Mg4Pt3Hg (P4/mmm)

This crystal was derived from Mg4Pd3In (P4/mmm) by replacing Pd by Pt, then replacing In by Hg.

VASP relaxed the cell in r2SCAN, with PBE PAW potentials (Mg, Pt, Hg), a 450 eV cutoff, Gaussian smearing of 0.1 eV. That geometry also served for the hybrid HSE06 (VASP). A copy was also relaxed with PBEsol (Quantum ESPRESSO) and the machine-learned potential PET-OMat-S.

Computing times, on virtual CPUs of a shared Intel Xeon server
Method | k-points | One run
r2SCAN (VASP) | 9×9×5 | not given
r2SCAN (GPAW) | 9×9×5 | 1.9 min on 8 CPUs
PBEsol (Quantum ESPRESSO) | 9×9×5 | not given
r2SCAN-L (VASP) | 9×9×5 | not given
HSE06 (VASP) | 8×8×4 | not given
PET-OMat-S | n/a | under 1 s on 1 CPU
One run is the wall time to compute the 8-atom cell from scratch, at fixed geometry with those k-points, plus any analysis of its bands, orbitals and charges, which differs between methods. HSE06 (VASP) takes its exact exchange from every second k-point along each axis.

HSE06 tends to make a metal's bands too wide and its moments too large, so a GGA is often nearer to measurement. The density of states is a broadened average over interpolated bands, and can be 20% or more from the value at the Fermi level itself.

Method | Formation energy (eV/atom) | Volume per atom (Å³) | Bulk modulus (GPa) | Density of states at E_F (states/eV per atom)
r2SCAN | −0.729 | 16.49 | n/a | 0.28
HSE06 | n/a | n/a | n/a | 0.20
PBEsol | −0.664 | 16.33 | n/a | 0.29
PET-OMat-S | −0.670 | 16.96 | 100 | n/a

It has no band gap in r2SCAN. It has none in HSE06 either.

At 0 K, PET-OMat-S finds no imaginary vibration in a supercell of 32 atoms.

The crystal is tetragonal (P4/mmm). Its primitive cell in POSCAR format:
Mg4Pt3Hg
1.0
0 4.2979 0
0 0 4.2979
7.1424 0 0
Mg Pt Hg
4 3 1
Direct
0 0.5 0.2346
0 0.5 0.7654
0.5 0 0.2346
0.5 0 0.7654
0 0 0
0 0 0.5
0.5 0.5 0
0.5 0.5 0.5